Computed properties of La2AuCuGe2 (P3m1)

This crystal was derived from Y2AuCuGe2 (P3m1) by replacing Y by La.

Method
Structure relaxed by PBEsol in a DFT program. Also run on that structure: the hybrid HSE06. Relaxed separately: the machine-learned potential PET-OMAD-S.

Computing times, on virtual CPUs of a shared AMD EPYC server
Method | k-points | One run
PBEsol | 9×9×5 | 48 s on 1 CPU
r2SCAN | 9×9×5 | 68 s on 1 CPU
HSE06 | 7×7×4 | 70 s on 4 CPUs
PET-OMAD-S | n/a | under 1 s on 1 CPU
One run is the wall time to compute the 6-atom cell from scratch, at fixed geometry with those k-points, plus any analysis of its bands, orbitals and charges, which differs between methods.

HSE06 tends to make a metal's bands too wide and its moments too large, so a GGA is often nearer to measurement. The density of states is a broadened average over interpolated bands, and can be 20% or more from the value at the Fermi level itself.

Structure
{"space_group": "P3m1 (No. 156)", "abc_angstrom": [4.396, 4.396, 7.94], "angles": [90, 90, 120], "sites": [["Cu", "1b", 0.3333, 0.6667, 0.232], ["Ge", "1b", 0.3333, 0.6667, 0.7718], ["Ge", "1c", 0.6667, 0.3333, 0.26], ["La", "1a", 0, 0, 0.9976], ["La", "1a", 0, 0, 0.49], ["Au", "1c", 0.6667, 0.3333, 0.7293]]}

Properties
Method | Formation energy (eV/atom) | Volume per atom (Å³) | Bulk modulus (GPa) | Density of states at E_F (states/eV per atom)
PBEsol | −0.775 | 22.14 | 85 | 0.44
HSE06 | n/a | n/a | n/a | 0.27
PET-OMAD-S | −0.805 | 22.11 | 82 | n/a

It has no band gap in PBEsol. It has none in HSE06 either.

Stability
At 0 K, PBEsol finds no imaginary vibration in a supercell of 192 atoms.